Relaxed structures: AgAlSe2

Films of AgAlSe2 with (11-20) faces were cut to different thicknesses. Each has the bulk's composition, and bare surfaces. Indices refer to the conventional cell of the ordered crystal (R-3m). The in-plane lattice was held at the bulk's, and all atoms relaxed.

AgAlSe2 (R-3m), relaxed in r2SCAN (VASP):
{"group": "R-3m", "cell": {"a": 3.734, "c": 22.976}, "sites": [["Ag", "3a", 0, 0, 0], ["Al", "3b", 0, 0, 0.5], ["Se", "6c", 0, 0, 0.1075]]}

AgAlSe2 (R-3m), relaxed in r2SCAN-L (VASP):
{"group": "R-3m", "cell": {"a": 3.735, "c": 23.111}, "sites": [["Ag", "3a", 0, 0, 0], ["Al", "3b", 0, 0, 0.5], ["Se", "6c", 0, 0, 0.1078]]}

AgAlSe2 (R-3m), relaxed in TM (VASP):
{"group": "R-3m", "cell": {"a": 3.684, "c": 23.005}, "sites": [["Ag", "3a", 0, 0, 0], ["Al", "3b", 0, 0, 0.5], ["Se", "6c", 0, 0, 0.1072]]}

The (11-20) surface of AgAlSe2 (R-3m), 3.7 Å film, relaxed in r2SCAN (VASP):
8
Lattice="7.9569 0.0053 0 -1.7568 6.2251 0 0 0 14.8596" pbc="T T F"
Se 4.865 1.938 6.255
Se 1.335 4.292 6.255
Ag -0.878 3.113 6.799
Al 3.1 3.115 7.399
Al 3.978 0.003 7.461
Ag 0 0 8.061
Se 2.213 1.18 8.604
Se 3.987 5.051 8.604

The (11-20) surface of AgAlSe2 (R-3m), 3.7 Å film, relaxed in PBEsol (GPAW):
8
Lattice="7.9064 0.0004 0 -1.7494 6.1989 0 0 0 14.8596" pbc="T T F"
Se 4.859 1.933 6.25
Se 1.298 4.267 6.25
Ag -0.875 3.099 6.82
Al 3.078 3.1 7.394
Al 3.953 0 7.466
Ag 0 0 8.04
Se 2.173 1.167 8.61
Se 3.984 5.032 8.61

The (11-20) surface of AgAlSe2 (R-3m), 3.7 Å film, relaxed in TM (VASP):
8
Lattice="7.9576 0.0359 0 -1.733 6.1406 0 0 0 14.8596" pbc="T T F"
Se 4.9 1.927 6.266
Se 1.325 4.25 6.266
Ag -0.866 3.07 6.903
Al 3.112 3.088 7.388
Al 3.979 0.018 7.471
Ag 0 0 7.957
Se 2.192 1.179 8.593
Se 4.033 4.997 8.593

The (11-20) surface of AgAlSe2 (R-3m), 3.7 Å film, relaxed in HSE06 (VASP):
8
Lattice="7.9585 -0.0011 0 -1.7621 6.244 0 0 0 14.8596" pbc="T T F"
Se 4.837 1.937 6.235
Se 1.36 4.306 6.235
Ag -0.881 3.122 6.67
Al 3.098 3.121 7.404
Al 3.979 -0.001 7.456
Ag 0 0 8.19
Se 2.241 1.184 8.625
Se 3.955 5.059 8.625

The (11-20) surface of AgAlSe2 (R-3m), 5.6 Å film, relaxed in r2SCAN (VASP):
12
Lattice="7.9569 0.0053 0 -1.7568 6.2251 0 0 0 16.7192" pbc="T T F"
Se 4.697 2.245 6.369
Se 1.503 3.986 6.369
Al 3.978 0.003 6.836
Ag -0.878 3.113 6.846
Ag 0 0 8.36
Se 2.244 0.835 8.36
Al 3.1 3.115 8.36
Se 3.956 5.395 8.36
Al 3.978 0.003 9.883
Ag -0.878 3.113 9.873
Se 4.697 2.245 10.35
Se 1.503 3.986 10.35

The (11-20) surface of AgAlSe2 (R-3m), 5.6 Å film, relaxed in PBEsol (GPAW):
12
Lattice="7.9064 0.0004 0 -1.7494 6.1989 0 0 0 16.7192" pbc="T T F"
Se 4.671 2.266 6.382
Se 1.486 3.934 6.382
Al 3.953 0 6.828
Ag -0.875 3.099 6.882
Ag 0 0 8.36
Se 2.221 0.823 8.36
Al 3.078 3.1 8.36
Se 3.935 5.377 8.36
Ag -0.875 3.099 9.837
Al 3.953 0 9.891
Se 4.671 2.266 10.337
Se 1.486 3.934 10.337

The (11-20) surface of AgAlSe2 (R-3m), 5.6 Å film, relaxed in TM (VASP):
12
Lattice="7.9576 0.0359 0 -1.733 6.1406 0 0 0 16.7192" pbc="T T F"
Se 4.708 2.258 6.394
Se 1.517 3.918 6.394
Al 3.979 0.018 6.849
Ag -0.866 3.07 6.91
Ag 0 0 8.36
Se 2.237 0.832 8.36
Al 3.112 3.088 8.36
Se 3.987 5.344 8.36
Ag -0.866 3.07 9.809
Al 3.979 0.018 9.871
Se 4.708 2.258 10.325
Se 1.517 3.918 10.325

The (11-20) surface of AgAlSe2 (R-3m), 5.6 Å film, relaxed in HSE06 (VASP):
12
Lattice="7.9585 -0.0011 0 -1.7621 6.244 0 0 0 16.7192" pbc="T T F"
Se 4.672 2.238 6.354
Se 1.525 4.005 6.354
Ag -0.881 3.122 6.588
Al 3.979 -0.001 6.831
Ag 0 0 8.36
Se 2.253 0.837 8.36
Al 3.098 3.121 8.36
Se 3.943 5.406 8.36
Al 3.979 -0.001 9.888
Ag -0.881 3.122 10.132
Se 4.672 2.238 10.365
Se 1.525 4.005 10.365

The (11-20) surface of AgAlSe2 (R-3m), 7.4 Å film, relaxed in r2SCAN (VASP):
16
Lattice="7.9569 0.0053 0 -1.7568 6.2251 0 0 0 18.5788" pbc="T T F"
Se 4.869 1.935 5.807
Se 1.331 4.295 5.807
Ag -0.878 3.113 6.409
Al 3.1 3.115 6.935
Al 3.978 0.003 7.007
Ag 0 0 7.561
Se 2.181 1.177 8.114
Se 4.019 5.054 8.114
Se 4.898 1.941 10.465
Se 1.303 4.289 10.465
Ag -0.878 3.113 11.018
Al 3.978 0.003 11.644
Al 3.1 3.115 11.572
Ag 0 0 12.17
Se 2.209 1.183 12.772
Se 3.991 5.048 12.772

The (11-20) surface of AgAlSe2 (R-3m), 7.4 Å film, relaxed in PBEsol (GPAW):
16
Lattice="7.9064 0.0004 0 -1.7494 6.1989 0 0 0 18.5788" pbc="T T F"
Se 4.862 1.928 5.968
Se 1.295 4.271 5.968
Ag -0.875 3.099 6.605
Al 3.078 3.1 7.101
Al 3.953 0 7.189
Ag 0 0 7.705
Se 2.137 1.166 8.291
Se 4.02 5.033 8.291
Se 4.895 1.934 10.287
Se 1.262 4.265 10.287
Ag -0.875 3.099 10.874
Al 3.078 3.1 11.39
Al 3.953 0 11.478
Ag 0 0 11.973
Se 2.17 1.172 12.611
Se 3.987 5.027 12.611
